Relaxed structures: ScZr5N6

Films of ScZr5N6 with (010) faces were cut to different thicknesses. Each has the bulk's composition, and bare surfaces. Indices refer to the conventional cell of the ordered crystal (C2/m). On the cubic axes of the simpler crystal in which Sc and Zr aren't told apart, (010) is of the type {110}. The in-plane lattice was held at the bulk's, and all atoms relaxed.

The (010) surface of ScZr5N6 (C2/m), 4.8 Å film, relaxed in r2SCAN:
12
Lattice="5.6001 -0.0029 0 -1.869 5.275 0 0 0 16.2093" pbc="T T F"
Zr 0 0 6.606
N 3.73 1.313 6.566
Zr 1.866 2.636 6.606
N 0.001 3.959 6.566
Zr 2.8 -0.001 8.105
N 0.928 1.321 8.105
Sc -0.935 2.637 8.105
N 2.803 3.951 8.105
Zr 0 0 9.603
N 3.73 1.313 9.644
Zr 1.866 2.636 9.603
N 0.001 3.959 9.644

The (010) surface of ScZr5N6 (C2/m), 4.8 Å film, relaxed in PBEsol:
12
Lattice="5.5588 -0.0034 0 -1.8557 5.2372 0 0 0 16.2093" pbc="T T F"
Zr 0 0 6.618
N 3.703 1.304 6.564
Zr 1.852 2.617 6.618
N 0 3.93 6.564
Zr 2.779 -0.002 8.105
N 0.919 1.313 8.105
Sc -0.928 2.619 8.105
N 2.784 3.921 8.105
Zr 0 0 9.591
N 3.703 1.304 9.645
Zr 1.852 2.617 9.591
N 0 3.93 9.645

The (010) surface of ScZr5N6 (C2/m), 4.8 Å film, relaxed in r2SCAN+D3(BJ):
12
Lattice="5.5803 -0.003 0 -1.8625 5.2566 0 0 0 16.2093" pbc="T T F"
Zr 0 0 6.602
N 3.717 1.308 6.564
Zr 1.859 2.627 6.602
N 0.001 3.945 6.564
Zr 2.79 -0.001 8.105
N 0.924 1.317 8.105
Sc -0.931 2.628 8.105
N 2.794 3.936 8.105
Zr 0 0 9.608
N 3.717 1.308 9.646
Zr 1.859 2.627 9.608
N 0.001 3.945 9.646

The (010) surface of ScZr5N6 (C2/m), 9.6 Å film, relaxed in r2SCAN:
24
Lattice="5.6001 -0.0029 0 -1.869 5.275 0 0 0 21.0282" pbc="T T F"
Zr 0 0 6.597
N 3.734 1.318 6.562
Zr 1.866 2.636 6.592
N -0.003 3.955 6.562
Zr 2.8 -0.001 7.985
Sc -0.935 2.637 7.994
N 0.921 1.325 8.067
N 2.81 3.947 8.067
Zr 0 0 9.686
N 3.731 1.322 9.714
Zr 1.866 2.636 9.669
N 0 3.95 9.714
N 0.934 1.312 11.314
Zr -0.935 2.637 11.342
N 2.797 3.96 11.314
Zr 2.8 -0.001 11.359
Sc 0 0 13.034
N 3.744 1.31 12.961
Zr 1.866 2.636 13.043
N -0.013 3.962 12.961
Zr 2.8 -0.001 14.436
Zr -0.935 2.637 14.432
N 0.932 1.317 14.466
N 2.799 3.955 14.466

The (010) surface of ScZr5N6 (C2/m), 9.6 Å film, relaxed in PBEsol:
24
Lattice="5.5588 -0.0034 0 -1.8557 5.2372 0 0 0 21.0282" pbc="T T F"
Zr 0 0 6.633
N 3.706 1.308 6.577
Zr 1.852 2.617 6.629
N -0.003 3.926 6.577
Zr 2.779 -0.002 8.02
Sc -0.928 2.619 8.024
N 0.913 1.317 8.081
N 2.79 3.917 8.081
Zr 0 0 9.696
N 3.704 1.313 9.716
Zr 1.852 2.617 9.68
N -0.001 3.92 9.716
Zr 2.779 -0.002 11.348
N 0.927 1.302 11.312
Zr -0.928 2.619 11.333
N 2.776 3.932 11.312
N 3.718 1.299 12.947
N -0.015 3.935 12.947
Sc 0 0 13.004
Zr 1.852 2.617 13.008
Zr 2.779 -0.002 14.399
Zr -0.928 2.619 14.395
N 0.925 1.307 14.451
N 2.779 3.927 14.451

The (010) surface of ScZr5N6 (C2/m), 9.6 Å film, relaxed in r2SCAN+D3(BJ):
24
Lattice="5.5803 -0.003 0 -1.8625 5.2566 0 0 0 21.0282" pbc="T T F"
Zr 0 0 6.598
N 3.721 1.313 6.565
Zr 1.859 2.627 6.594
N -0.003 3.94 6.565
Zr 2.79 -0.001 7.994
Sc -0.931 2.628 8.004
N 0.917 1.321 8.072
N 2.801 3.933 8.072
Zr 0 0 9.688
N 3.718 1.318 9.714
Zr 1.859 2.627 9.672
N 0 3.936 9.714
N 0.931 1.307 11.314
Zr -0.931 2.628 11.34
N 2.787 3.946 11.314
Zr 2.79 -0.001 11.357
Sc 0 0 13.024
N 3.732 1.304 12.956
Zr 1.859 2.627 13.034
N -0.014 3.949 12.956
Zr 2.79 -0.001 14.434
Zr -0.931 2.628 14.43
N 0.928 1.312 14.463
N 2.789 3.942 14.463

The (010) surface of ScZr5N6 (C2/m), 14.5 Å film, relaxed in r2SCAN:
36
Lattice="5.6001 -0.0029 0 -1.869 5.275 0 0 0 25.847" pbc="T T F"
Zr 0 0 6.584
N 3.735 1.316 6.56
Zr 1.866 2.636 6.581
N -0.004 3.956 6.56
Zr 2.8 -0.001 7.978
N 0.922 1.325 8.039
Sc -0.935 2.637 7.987
N 2.809 3.947 8.039
Zr 0 0 9.679
N 3.728 1.325 9.697
Zr 1.866 2.636 9.658
N 0.003 3.947 9.697
Zr 2.8 -0.001 11.337
N 0.932 1.311 11.318
Zr -0.935 2.637 11.323
N 2.799 3.961 11.318
Sc 0 0 12.924
N 3.764 1.297 12.924
Zr 1.866 2.636 12.924
N -0.033 3.975 12.924
Zr 2.8 -0.001 14.51
N 0.932 1.311 14.529
Zr -0.935 2.637 14.524
N 2.799 3.961 14.529
Zr 0 0 16.168
N 3.728 1.325 16.15
Zr 1.866 2.636 16.189
N 0.003 3.947 16.15
N 0.922 1.325 17.808
N 2.809 3.947 17.808
Zr 2.8 -0.001 17.869
Sc -0.935 2.637 17.86
Zr 0 0 19.263
N 3.735 1.316 19.287
Zr 1.866 2.636 19.266
N -0.004 3.956 19.287

The (010) surface of ScZr5N6 (C2/m), 14.5 Å film, relaxed in PBEsol:
36
Lattice="5.5588 -0.0034 0 -1.8557 5.2372 0 0 0 25.847" pbc="T T F"
Zr 0 0 6.641
N 3.708 1.307 6.59
Zr 1.852 2.617 6.64
N -0.005 3.927 6.59
Zr 2.779 -0.002 8.029
Sc -0.928 2.619 8.033
N 0.913 1.317 8.074
N 2.79 3.917 8.074
Zr 0 0 9.707
N 3.702 1.316 9.719
Zr 1.852 2.617 9.689
N 0.001 3.918 9.719
Zr 2.779 -0.002 11.347
N 0.924 1.301 11.33
Zr -0.928 2.619 11.334
N 2.779 3.932 11.33
Sc 0 0 12.924
N 3.733 1.29 12.924
Zr 1.852 2.617 12.924
N -0.03 3.944 12.924
Zr 2.779 -0.002 14.5
N 0.924 1.301 14.517
Zr -0.928 2.619 14.513
N 2.779 3.932 14.517
Zr 0 0 16.14
N 3.702 1.316 16.129
N 0.001 3.918 16.129
Zr 1.852 2.617 16.158
Zr 2.779 -0.002 17.818
N 0.913 1.317 17.773
Sc -0.928 2.619 17.814
N 2.79 3.917 17.773
Zr 0 0 19.206
Zr 1.852 2.617 19.207
N 3.708 1.307 19.257
N -0.005 3.927 19.257

The (010) surface of ScZr5N6 (C2/m), 14.5 Å film, relaxed in r2SCAN+D3(BJ):
36
Lattice="5.5803 -0.003 0 -1.8625 5.2566 0 0 0 25.847" pbc="T T F"
Zr 0 0 6.593
N 3.722 1.312 6.571
Zr 1.859 2.627 6.59
N -0.004 3.942 6.571
Zr 2.79 -0.001 7.994
Sc -0.931 2.628 8.004
N 0.918 1.321 8.053
N 2.8 3.933 8.053
Zr 0 0 9.689
N 3.715 1.321 9.703
Zr 1.859 2.627 9.669
N 0.003 3.933 9.703
Zr 2.79 -0.001 11.342
N 0.928 1.306 11.323
Zr -0.931 2.628 11.329
N 2.79 3.947 11.323
Sc 0 0 12.924
N 3.751 1.292 12.924
Zr 1.859 2.627 12.924
N -0.033 3.961 12.924
Zr 2.79 -0.001 14.505
N 0.928 1.306 14.524
Zr -0.931 2.628 14.518
N 2.79 3.947 14.524
N 3.715 1.321 16.144
N 0.003 3.933 16.144
Zr 0 0 16.158
Zr 1.859 2.627 16.178
N 0.918 1.321 17.794
Sc -0.931 2.628 17.843
N 2.8 3.933 17.794
Zr 2.79 -0.001 17.853
Zr 0 0 19.254
N 3.722 1.312 19.276
Zr 1.859 2.627 19.257
N -0.004 3.942 19.276
